Relaxed structures: SrRu2O6

In SrRu2O6, one Ru atom in 6 was replaced by Mn or Ir. All runs used one cell of 27 atoms, in which the atoms and the lattice relaxed.

Mn substituting for Ru in SrRu2O6 (P-31m), 1 in 6, spin-polarized, relaxed in r2SCAN:
{"group": "R32", "cell": {"a": 8.943, "c": 15.842}, "sites": [["Mn", "3b", 0, 0, 0.5], ["O", "18f", 0.0768, 0.8696, 0.7666], ["O", "18f", 0.0795, 0.8789, 0.4336], ["O", "18f", 0.0822, 0.8733, 0.1004], ["Ru", "6c", 0, 0, 0.1679], ["Ru", "9e", 0, 0.6757, 0.5], ["Sr", "9d", 0, 0.3371, 0]]}

Mn substituting for Ru in SrRu2O6 (P-31m), 1 in 6, spin-polarized, relaxed in PBEsol:
{"group": "R32", "cell": {"a": 8.96, "c": 15.495}, "sites": [["Mn", "3b", 0, 0, 0.5], ["O", "18f", 0.0743, 0.868, 0.7668], ["O", "18f", 0.0771, 0.8789, 0.4326], ["O", "18f", 0.0831, 0.8739, 0.1006], ["Ru", "6c", 0, 0, 0.1672], ["Ru", "9e", 0, 0.6755, 0.5], ["Sr", "9d", 0, 0.3391, 0]]}

Mn substituting for Ru in SrRu2O6 (P-31m), 1 in 6, spin-polarized, relaxed in HSE06:
{"group": "R32", "cell": {"a": 8.879, "c": 16.018}, "sites": [["Mn", "3b", 0, 0, 0.5], ["O", "18f", 0.079, 0.8706, 0.1012], ["O", "18f", 0.0797, 0.8711, 0.7673], ["O", "18f", 0.0821, 0.8791, 0.4351], ["Ru", "6c", 0, 0, 0.1694], ["Ru", "9e", 0, 0.6762, 0.5], ["Sr", "9d", 0, 0.3342, 0]]}

Ir substituting for Ru in SrRu2O6 (P-31m), 1 in 6, spin-polarized, relaxed in r2SCAN:
{"group": "R32", "cell": {"a": 9.058, "c": 15.72}, "sites": [["Ir", "3b", 0, 0, 0.5], ["O", "18f", 0.0789, 0.8729, 0.0991], ["O", "18f", 0.0794, 0.871, 0.4334], ["O", "18f", 0.0815, 0.8751, 0.7668], ["Ru", "6c", 0, 0, 0.166], ["Ru", "9e", 0, 0.6646, 0.5], ["Sr", "9d", 0, 0.333, 0]]}

Ir substituting for Ru in SrRu2O6 (P-31m), 1 in 6, spin-polarized, relaxed in PBEsol:
{"group": "R32", "cell": {"a": 9.075, "c": 15.37}, "sites": [["Ir", "3b", 0, 0, 0.5], ["O", "18f", 0.0767, 0.8714, 0.0987], ["O", "18f", 0.0791, 0.8712, 0.4327], ["O", "18f", 0.0798, 0.8743, 0.767], ["Ru", "6c", 0, 0, 0.1658], ["Ru", "9e", 0, 0.6652, 0.5], ["Sr", "9d", 0, 0.3322, 0]]}

Ir substituting for Ru in SrRu2O6 (P-31m), 1 in 6, spin-polarized, relaxed in HSE06:
{"group": "R32", "cell": {"a": 8.991, "c": 15.897}, "sites": [["Ir", "3b", 0, 0, 0.5], ["O", "18f", 0.0796, 0.8709, 0.4343], ["O", "18f", 0.0798, 0.8734, 0.1004], ["O", "18f", 0.0823, 0.8753, 0.7677], ["Ru", "6c", 0, 0, 0.1662], ["Ru", "9e", 0, 0.6644, 0.5], ["Sr", "9d", 0, 0.3333, 0]]}
